Relaxed structures: Hf5Te4

Films of Hf5Te4 with (101) faces were cut to different thicknesses. Each has the bulk's composition, and bare surfaces. The in-plane lattice was held at the bulk's, and all atoms relaxed.

Hf5Te4 (I4/m), relaxed in r2SCAN+D3(BJ):
{"group": "I4/m", "cell": {"a": 10.649, "c": 3.769}, "sites": [["Hf", "2a", 0, 0, 0], ["Hf", "8h", 0.1324, 0.8101, 0.5], ["Te", "8h", 0.051, 0.2853, 0]]}

The (101) surface of Hf5Te4 (I4/m), 7.0 Å film, relaxed in r2SCAN:
18
Lattice="7.8142 -0.0032 0 -0.4562 7.8008 0 0 0 19.0996" pbc="T T F"
Te 5.446 3.245 6.631
Hf 6.628 5.91 7.064
Te 4.074 7.1 7.166
Hf 1.774 0.007 7.262
Te 1.413 2.73 7.641
Hf 6.776 1.056 7.98
Hf 3.934 1.701 8.978
Te 0.789 5.899 9.197
Hf 6.737 3.749 9.315
Hf 5.715 6.611 9.785
Te 3.85 4.465 9.902
Hf 1.161 0.862 10.121
Hf 6.133 1.504 11.119
Te 3.226 7.634 11.458
Hf 3.321 2.555 11.837
Te 0.564 3.264 11.934
Hf 5.824 4.45 12.035
Te 7.007 7.115 12.469

The (101) surface of Hf5Te4 (I4/m), 7.0 Å film, relaxed in PBEsol:
18
Lattice="7.7353 0 0 -0.4485 7.7223 0 0 0 19.0996" pbc="T T F"
Te 5.335 3.195 6.675
Hf 6.64 5.809 7.1
Te 4.049 6.948 7.244
Hf 1.766 0.022 7.278
Te 1.357 2.738 7.724
Hf 6.705 1.021 7.96
Hf 3.892 1.643 8.938
Te 0.813 5.867 9.25
Hf 6.669 3.715 9.301
Te 3.783 4.394 9.85
Hf 5.662 6.547 9.799
Hf 1.153 0.896 10.162
Hf 6.075 1.519 11.14
Te 3.239 7.524 11.376
Hf 3.279 2.517 11.821
Te 0.547 3.314 11.855
Hf 5.691 4.453 12
Te 6.996 7.067 12.424

The (101) surface of Hf5Te4 (I4/m), 7.0 Å film, relaxed in r2SCAN+D3(BJ):
18
Lattice="7.7625 -0.0035 0 -0.4536 7.7493 0 0 0 19.0996" pbc="T T F"
Te 5.392 3.212 6.627
Hf 6.608 5.85 7.062
Te 4.05 7.02 7.17
Hf 1.769 0.012 7.253
Te 1.4 2.733 7.637
Hf 6.731 1.042 7.972
Hf 3.907 1.674 8.977
Te 0.794 5.87 9.208
Hf 6.692 3.726 9.316
Hf 5.678 6.566 9.784
Te 3.814 4.425 9.891
Hf 1.154 0.872 10.123
Hf 6.092 1.5 11.128
Te 3.207 7.562 11.463
Hf 3.292 2.534 11.846
Te 0.557 3.275 11.929
Hf 5.762 4.442 12.037
Te 6.978 7.08 12.472

The (101) surface of Hf5Te4 (I4/m), 10.5 Å film, relaxed in r2SCAN:
27
Lattice="7.8142 -0.0032 0 -0.4562 7.8008 0 0 0 22.6146" pbc="T T F"
Te 5.353 3.289 6.597
Hf 1.254 7.773 7.142
Hf 6.623 5.869 7.193
Te 4.027 7.025 7.301
Te 1.385 2.728 7.55
Hf 6.771 1.025 7.707
Hf 3.907 1.749 8.668
Te 0.837 5.84 9.144
Hf 6.789 3.665 9.214
Hf 0.938 0.793 9.896
Hf 5.672 6.671 9.926
Te 4.154 4.151 10.272
Te 3.55 0.143 11.01
Hf 6.001 1.708 11.307
Te 0.639 3.275 11.605
Te 7.393 7.065 12.342
Hf 3.25 2.626 12.719
Hf 5.875 4.545 12.689
Hf 4.757 7.55 13.401
Te 2.896 5.379 13.471
Hf 0.282 1.669 13.947
Hf 5.231 2.39 14.908
Te 2.803 0.691 15.065
Te 7.52 4.191 15.313
Hf 4.923 5.347 15.422
Hf 2.478 3.446 15.473
Te 6.649 0.126 16.018

The (101) surface of Hf5Te4 (I4/m), 10.5 Å film, relaxed in PBEsol:
27
Lattice="7.7353 0 0 -0.4485 7.7223 0 0 0 22.6146" pbc="T T F"
Te 5.271 3.242 6.689
Hf 1.7 0.034 7.229
Hf 6.57 5.813 7.206
Te 3.988 6.935 7.402
Te 1.357 2.761 7.697
Hf 6.706 1.018 7.838
Hf 3.885 1.729 8.796
Te 0.825 5.848 9.19
Hf 6.693 3.677 9.252
Hf 5.634 6.61 9.96
Hf 0.983 0.884 10.06
Te 4.063 4.161 10.261
Te 3.541 0.013 11.029
Hf 5.941 1.693 11.307
Te 0.606 3.373 11.586
Te -0.364 6.947 12.354
Hf 3.164 2.501 12.554
Hf 5.8 4.498 12.655
Te 2.874 5.26 13.424
Hf 4.742 7.431 13.363
Hf 0.262 1.656 13.818
Hf 5.177 2.367 14.777
Te 2.791 0.625 14.917
Te 7.446 4.173 15.212
Hf 2.447 3.352 15.385
Hf 4.864 5.295 15.408
Te 6.612 0.143 15.925

The (101) surface of Hf5Te4 (I4/m), 10.5 Å film, relaxed in r2SCAN+D3(BJ):
27
Lattice="7.7625 -0.0035 0 -0.4536 7.7493 0 0 0 22.6146" pbc="T T F"
Te 5.299 3.262 6.598
Hf 1.255 7.724 7.141
Hf 6.598 5.812 7.191
Te 4.001 6.947 7.327
Te 1.376 2.729 7.547
Hf 6.727 1.012 7.705
Hf 3.881 1.73 8.681
Hf 6.741 3.639 9.216
Te 0.842 5.806 9.16
Hf 0.935 0.801 9.898
Hf 5.64 6.619 9.931
Te 4.112 4.124 10.275
Te 3.526 0.125 11.015
Hf 5.961 1.696 11.307
Te 0.634 3.27 11.6
Te -0.405 7.021 12.339
Hf 3.225 2.594 12.717
Hf 5.83 4.522 12.684
Hf 4.728 7.503 13.398
Te 2.865 5.339 13.455
Hf 0.279 1.665 13.934
Hf 5.196 2.38 14.91
Te 2.784 0.666 15.068
Te 7.468 4.194 15.287
Hf 4.872 5.329 15.424
Hf 2.452 3.421 15.473
Te 6.624 0.13 16.016

The (101) surface of Hf5Te4 (I4/m), 14.1 Å film, relaxed in r2SCAN:
36
Lattice="7.8142 -0.0032 0 -0.4562 7.8008 0 0 0 26.1297" pbc="T T F"
Te 5.387 3.238 6.578
Hf 6.637 5.878 7.057
Hf 1.767 0.053 7.164
Te 4.051 7.022 7.198
Te 1.439 2.79 7.585
Hf 6.825 1.017 7.735
Hf 3.977 1.681 8.765
Hf 6.85 3.716 9.143
Te 0.8 5.951 9.105
Hf 5.713 6.658 9.772
Hf 1.067 0.931 9.989
Te 4.2 4.156 10.209
Te 3.187 7.723 11.065
Hf 6.032 1.694 11.169
Te 0.692 3.432 11.534
Hf 3.24 2.498 12.345
Te 7.195 7.092 12.282
Hf 5.995 4.456 12.516
Hf 4.644 7.615 13.613
Hf 0.042 1.776 13.785
Te 3.445 4.979 13.847
Te 2.59 0.841 14.596
Hf 5.064 2.576 14.961
Te 7.453 4.348 15.065
Te 6.896 0.114 15.921
Hf 2.215 3.343 16.14
Hf 4.927 5.413 16.357
Hf 4.246 0.555 16.987
Te 2.026 6.123 17.025
Hf 7.119 2.589 17.364
Hf 4.271 3.253 18.395
Te 1.843 1.483 18.544
Te 6.588 5.049 18.932
Hf 1.515 4.221 18.966
Hf 4.003 6.194 19.073
Te 5.709 1.033 19.551

The (101) surface of Hf5Te4 (I4/m), 14.1 Å film, relaxed in PBEsol:
36
Lattice="7.7353 0 0 -0.4485 7.7223 0 0 0 26.1297" pbc="T T F"
Te 5.286 3.21 6.688
Hf 6.573 5.82 7.146
Hf 1.737 0.086 7.231
Te 3.991 6.919 7.342
Te 1.398 2.8 7.717
Hf 6.737 1.01 7.826
Hf 3.93 1.663 8.851
Hf 6.748 3.694 9.216
Te 0.791 5.928 9.174
Hf 5.628 6.607 9.872
Hf 1.049 0.98 10.102
Te 4.108 4.146 10.252
Te 3.131 7.617 11.109
Hf 5.953 1.695 11.253
Te 0.668 3.481 11.56
Te 7.191 7.028 12.298
Hf 3.17 2.463 12.365
Hf 5.899 4.462 12.545
Hf 4.638 7.492 13.584
Hf 0.081 1.769 13.764
Te 3.346 4.927 13.832
Te 2.582 0.751 14.569
Hf 5.032 2.537 14.876
Te 7.406 4.337 15.02
Te 6.878 0.086 15.878
Hf 2.202 3.252 16.027
Hf 4.91 5.347 16.258
Hf 4.238 0.538 16.914
Te 2.011 6.026 16.956
Hf 7.055 2.569 17.279
Hf 4.248 3.222 18.303
Te 1.853 1.432 18.412
Te 6.547 5.036 18.788
Hf 1.514 4.146 18.898
Hf 3.965 6.135 18.984
Te 5.7 1.022 19.442

The (101) surface of Hf5Te4 (I4/m), 14.1 Å film, relaxed in r2SCAN+D3(BJ):
36
Lattice="7.7625 -0.0035 0 -0.4536 7.7493 0 0 0 26.1297" pbc="T T F"
Te 5.335 3.205 6.591
Hf 6.604 5.819 7.068
Hf 1.76 0.052 7.168
Te 4.02 6.943 7.231
Te 1.433 2.785 7.608
Hf 6.78 1.001 7.748
Hf 3.956 1.658 8.79
Te 0.799 5.919 9.124
Hf 6.797 3.686 9.16
Hf 5.674 6.611 9.794
Hf 1.067 0.944 10.014
Te 4.154 4.134 10.221
Te 3.162 7.653 11.082
Hf 5.99 1.686 11.2
Te 0.683 3.438 11.541
Te 7.176 7.047 12.285
Hf 3.204 2.473 12.35
Hf 5.94 4.448 12.524
Hf 4.628 7.543 13.606
Hf 0.056 1.772 13.779
Te 3.393 4.944 13.845
Te 2.577 0.807 14.588
Hf 5.033 2.556 14.93
Te 7.407 4.338 15.048
Te 6.869 0.108 15.909
Hf 2.193 3.301 16.116
Hf 4.895 5.38 16.335
Hf 4.225 0.556 16.97
Te 2.007 6.076 17.006
Hf 7.067 2.584 17.34
Hf 4.243 3.241 18.381
Te 1.827 1.461 18.522
Te 6.548 5.048 18.898
Hf 1.5 4.193 18.962
Hf 3.965 6.172 19.061
Te 5.687 1.037 19.538
